Relaxed structures: EuCoGe3

In EuCoGe3, one Ge atom in 15 (6-fold site) was replaced by Al, Sb or Pb. All runs used one cell of 25 atoms, in which the atoms and the lattice relaxed.

EuCoGe3 (I4mm), spin-polarized, relaxed in PBEsol:
{"group": "I4mm", "cell": {"a": 4.242, "c": 9.773}, "sites": [["Co", "2a", 0, 0, 0.6604], ["Eu", "2a", 0, 0, 0.999], ["Ge", "2a", 0, 0, 0.4308], ["Ge", "4b", 0, 0.5, 0.2537]]}

EuCoGe3 (I4mm), spin-polarized, relaxed in r2SCAN:
{"group": "I4mm", "cell": {"a": 4.287, "c": 9.84}, "sites": [["Co", "2a", 0, 0, 0.6604], ["Eu", "2a", 0, 0, 0.9995], ["Ge", "2a", 0, 0, 0.4304], ["Ge", "4b", 0, 0.5, 0.2536]]}

Al substituting for Ge (6-fold site) in EuCoGe3 (I4mm), 1 in 15, spin-polarized, relaxed in PBEsol:
25
Lattice="2.1035 -6.3692 -4.9234 -2.1035 6.3692 -4.9234 6.31 2.1229 4.9234" pbc="T T T"
Eu 0 0 -9.83
Ge 2.134 -0.059 -7.415
Ge -0.021 2.117 -7.428
Co 0 0 -6.516
Eu 2.089 -2.13 -4.883
Eu 2.102 2.097 -4.939
Ge 0 0 -4.261
Ge 0.06 4.249 -4.279
Ge 4.212 0.001 -4.229
Ge 4.207 -2.123 -2.496
Ge 2.083 -0.01 -2.505
Ge 6.331 0.006 -2.505
Ge 0.04 2.181 -2.496
Ge 4.176 2.182 -2.492
Al 2.103 4.246 -2.461
Co 2.083 -2.133 -1.6
Co 6.331 -2.113 -1.6
Co 2.106 2.076 -1.54
Co 2.1 6.416 -1.54
Eu 4.208 0.026 -0.015
Eu 4.221 4.253 0.041
Ge 6.25 -2.126 0.645
Ge 2.098 2.122 0.694
Ge 6.27 -0.058 2.427
Ge 4.227 2.133 2.419

Al substituting for Ge (6-fold site) in EuCoGe3 (I4mm), 1 in 15, spin-polarized, relaxed in r2SCAN:
25
Lattice="2.1212 -6.4393 -4.9639 -2.1212 6.4393 -4.9639 6.3631 2.1463 4.9639" pbc="T T T"
Eu 0 0 -9.913
Ge 2.158 -0.071 -7.473
Ge -0.024 2.141 -7.486
Co 0 0 -6.572
Eu 2.119 2.119 -4.985
Eu 2.107 -2.154 -4.921
Ge 0 0 -4.298
Ge 4.248 0.001 -4.264
Ge 0.063 4.295 -4.313
Ge 4.242 -2.146 -2.519
Ge 2.102 -0.008 -2.525
Ge 6.387 0.005 -2.522
Ge 0.044 2.213 -2.512
Ge 4.206 2.218 -2.509
Al 2.121 4.293 -2.487
Co 2.1 -2.156 -1.615
Co 6.385 -2.137 -1.615
Co 2.123 2.1 -1.552
Co 2.119 6.486 -1.552
Eu 4.244 0.028 -0.021
Eu 4.256 4.3 0.043
Ge 6.301 -2.149 0.65
Ge 2.116 2.145 0.7
Ge 4.261 2.155 2.439
Ge 6.319 -0.067 2.452

Sb substituting for Ge (6-fold site) in EuCoGe3 (I4mm), 1 in 15, spin-polarized, relaxed in PBEsol:
25
Lattice="2.1277 -6.4392 -4.9142 -2.1277 6.4392 -4.9142 6.3841 2.1467 4.9142" pbc="T T T"
Eu 0 0 -9.803
Ge 2.115 0.069 -7.411
Ge -0.021 2.143 -7.398
Co 0 0 -6.495
Eu 2.108 -2.135 -4.874
Eu 2.131 2.131 -4.917
Ge -0.067 4.295 -4.264
Ge 0 0 -4.248
Ge 4.265 -0.009 -4.225
Ge 4.256 -2.146 -2.494
Ge 2.132 -0.034 -2.507
Ge 6.405 0.004 -2.483
Ge -0.008 2.074 -2.49
Ge 4.269 2.077 -2.497
Sb 2.128 4.293 -2.492
Co 2.13 -2.16 -1.586
Co 6.382 -2.133 -1.586
Co 2.129 2.059 -1.557
Co 2.127 6.527 -1.557
Eu 4.253 0.016 -0.003
Eu 4.276 4.282 0.04
Ge 6.452 -2.149 0.65
Ge 2.119 2.155 0.689
Ge 6.392 0.073 2.424
Ge 4.252 2.181 2.407

Sb substituting for Ge (6-fold site) in EuCoGe3 (I4mm), 1 in 15, spin-polarized, relaxed in r2SCAN:
25
Lattice="2.1507 -6.5045 -4.9494 -2.1507 6.5045 -4.9494 6.4532 2.1686 4.9494" pbc="T T T"
Eu 0 0 -9.874
Ge 2.137 0.074 -7.461
Ge -0.019 2.165 -7.455
Co 0 0 -6.541
Eu 2.153 2.15 -4.956
Eu 2.131 -2.157 -4.913
Ge 0 0 -4.275
Ge 4.31 -0.005 -4.252
Ge -0.065 4.339 -4.296
Ge 4.302 -2.168 -2.508
Ge 2.154 -0.033 -2.521
Ge 6.472 0.004 -2.506
Ge -0.009 2.091 -2.505
Ge 4.317 2.095 -2.511
Sb 2.151 4.337 -2.514
Co 2.152 -2.181 -1.598
Co 6.452 -2.155 -1.598
Co 2.152 2.082 -1.568
Co 2.151 6.591 -1.568
Eu 4.3 0.018 -0.007
Eu 4.323 4.325 0.037
Ge 6.519 -2.17 0.654
Ge 2.143 2.174 0.697
Ge 6.462 0.078 2.444
Ge 4.299 2.202 2.428

Pb substituting for Ge (6-fold site) in EuCoGe3 (I4mm), 1 in 15, spin-polarized, relaxed in PBEsol:
25
Lattice="2.1217 -6.4897 -4.9307 -2.1217 6.4897 -4.9307 6.3677 2.1641 4.9307" pbc="T T T"
Eu 0 0 -9.835
Ge 2.118 0.079 -7.43
Ge -0.043 2.151 -7.427
Co 0 0 -6.525
Eu 2.092 -2.152 -4.873
Eu 2.124 2.142 -4.946
Ge 0 0 -4.275
Ge -0.052 4.33 -4.303
Ge 4.26 -0.003 -4.236
Ge 4.245 -2.163 -2.507
Ge 2.118 -0.065 -2.516
Ge 6.411 0.013 -2.496
Ge 0.01 2.083 -2.496
Ge 4.249 2.085 -2.499
Pb 2.123 4.327 -2.463
Co 2.116 -2.194 -1.607
Co 6.374 -2.131 -1.607
Co 2.127 1.993 -1.539
Co 2.119 6.66 -1.539
Eu 4.244 0.022 -0.016
Eu 4.275 4.316 0.058
Ge 6.42 -2.166 0.628
Ge 2.108 2.167 0.694
Ge 6.358 0.082 2.435
Ge 4.249 2.229 2.415

Pb substituting for Ge (6-fold site) in EuCoGe3 (I4mm), 1 in 15, spin-polarized, relaxed in r2SCAN:
25
Lattice="2.1439 -6.5584 -4.967 -2.1439 6.5584 -4.967 6.4347 2.1872 4.967" pbc="T T T"
Eu 0 0 -9.907
Ge 2.14 0.086 -7.477
Ge -0.043 2.174 -7.486
Co 0 0 -6.572
Eu 2.144 2.166 -4.983
Eu 2.118 -2.174 -4.914
Ge 0 0 -4.303
Ge 4.303 0.006 -4.265
Ge -0.052 4.373 -4.34
Ge 4.289 -2.186 -2.523
Ge 2.141 -0.064 -2.53
Ge 6.478 0.013 -2.519
Ge 0.01 2.097 -2.509
Ge 4.295 2.101 -2.51
Pb 2.145 4.373 -2.49
Co 2.136 -2.215 -1.621
Co 6.442 -2.156 -1.621
Co 2.148 2.015 -1.55
Co 2.142 6.731 -1.55
Eu 4.291 0.021 -0.016
Eu 4.317 4.361 0.053
Ge 6.486 -2.186 0.627
Ge 2.132 2.181 0.702
Ge 4.293 2.251 2.437
Ge 6.425 0.09 2.458
